Cd4HgS4Se (R3m)

The starting structure is that of CdS (F-43m), with 1/5 of the Cd replaced by Hg and 1/5 of the S replaced by Se in one ordered arrangement.

Our DFT code relaxed the cell in HSE06, with our DFT code's soft PAW datasets, plane waves to 420 eV, Gaussian smearing of 0.02 eV. That geometry also served for the hybrid HISS+SOC (our DFT code). A copy was also relaxed with r2SCAN (our DFT code).

Computing times, on virtual CPUs of a shared AMD EPYC server
Method | k-points | One run
HSE06 (our DFT code) | 7×7×7 | 59 s on 16 CPUs
HSE06 (VASP) | 4×4×4 | not given
r2SCAN (our DFT code) | 7×7×7 | 1.7 min on 2 CPUs
r2SCAN+D3(BJ) (our DFT code) | 7×7×7 | 1.7 min on 1 CPU
HISS+SOC (our DFT code) | 4×4×4 | 2.9 min on 12 CPUs
One run is the wall time to compute the 10-atom cell from scratch, at fixed geometry with those k-points, plus any analysis of its bands, orbitals and charges, which differs between methods. Semilocal runs correct the energies, forces and stresses of HSE06 (VASP) for a coarse k-mesh, and a single run's time leaves them out.

The formation energy's elemental references include the S8 molecule. HISS is a doubly range-separated hybrid on PBE, with exact exchange only at middle range.

Band gap (eV): HSE06 gives 1.34, r2SCAN gives 0.82, HISS+SOC gives 1.63
Formation energy (eV/atom): HSE06 gives −0.669, r2SCAN gives −0.688
Volume per atom (Å³): HSE06 gives 26.26, r2SCAN gives 26.18
Harmonic-mean electron mass (m_e): r2SCAN gives 0.105
Harmonic-mean hole mass (m_e): r2SCAN gives 0.29

In HSE06 the gap is direct; the valence edge is mainly Se p and S p; the conduction edge is mainly S s, Cd s and Hg s. PBEsol in our DFT code disagrees on the band gap, giving 0.36 eV.

At 0 K, PBEsol in our DFT code finds no imaginary vibration at the zone centre.

data_Cd4HgS4Se
_symmetry_space_group_name_H-M 'R3m'
_symmetry_Int_Tables_number 160
_cell_length_a 4.203
_cell_length_b 4.203
_cell_length_c 51.482
_cell_angle_alpha 90
_cell_angle_beta 90
_cell_angle_gamma 120
loop_
_atom_site_label
_atom_site_fract_x
_atom_site_fract_y
_atom_site_fract_z
S1 0 0 0.9483
S2 0 0 0.5495
S3 0 0 0.1507
S4 0 0 0.7511
Se1 0 0 0.3504
Cd1 0 0 0.9977
Cd2 0 0 0.599
Cd3 0 0 0.2003
Cd4 0 0 0.402
Hg1 0 0 0.8009

Hg has 4 S at 2.56 to 2.57 Å.